Crystal record: K2GeBr6 (P4/mnc)

This crystal was built from K2SnBr6 (P4/mnc) by replacing Sn by Ge.

Structure relaxed by r2SCAN in the program VASP. Also run on that structure: the hybrid HSE06@PBE (GPAW). Relaxed separately: PBE (VASP) and the machine-learned potential PET-MAD-S 1.6.

Computing times, on virtual CPUs of a shared server
Method | k-points | One run
r2SCAN (VASP) | 3×3×2 | not given
PBE (VASP) | 3×3×2 | not given
HSE06@PBE (GPAW) | 2×2×1 | 96 s on 4 CPUs
PET-MAD-S 1.6 | n/a | under 1 s on 1 CPU
One run is the wall time to compute the 18-atom cell from scratch, at fixed geometry with those k-points, plus any analysis of its bands, orbitals and charges, which differs between methods.

The formation energy's elemental references include the Br2 molecule.

Band gap (eV): r2SCAN gives 1.30, HSE06@PBE gives 1.91, PBE gives 0.98
Formation energy (eV/atom): r2SCAN gives −1.341, PBE gives −1.157, PET-MAD-S 1.6 gives −1.351
Volume per atom (Å³): r2SCAN gives 31.21, PBE gives 33.32, PET-MAD-S 1.6 gives 30.92
Harmonic-mean electron mass (m_e): r2SCAN gives 0.479, PBE gives 0.499

In r2SCAN the gap is direct; the valence edge is mainly Br p; the conduction edge is mainly Br p and Ge s.

At 0 K, PET-MAD-S 1.6 finds a vibration that is very soft or unstable.

The crystal is tetragonal (P4/mnc). Its primitive cell in extended XYZ format, in Å:
18
Lattice="7.2 0 0 0 0 -7.2 0 10.8366 0" pbc="T T T"
K 0 8.127 -3.6
K 3.6 8.127 0
K 0 2.709 -3.6
K 3.6 2.709 0
Br 0 2.513 0
Br 3.6 2.905 -3.6
Br 0 8.324 0
Br 3.6 7.931 -3.6
Br 1.434 0 -5.167
Br 5.634 5.418 -2.166
Br 5.766 0 -2.034
Br 1.567 5.418 -5.034
Br 2.166 5.418 -1.567
Br 5.034 5.418 -5.634
Br 2.034 0 -1.434
Br 5.167 0 -5.766
Ge 0 0 0
Ge 3.6 5.418 -3.6

Ge has 6 Br at 2.49 to 2.51 Å.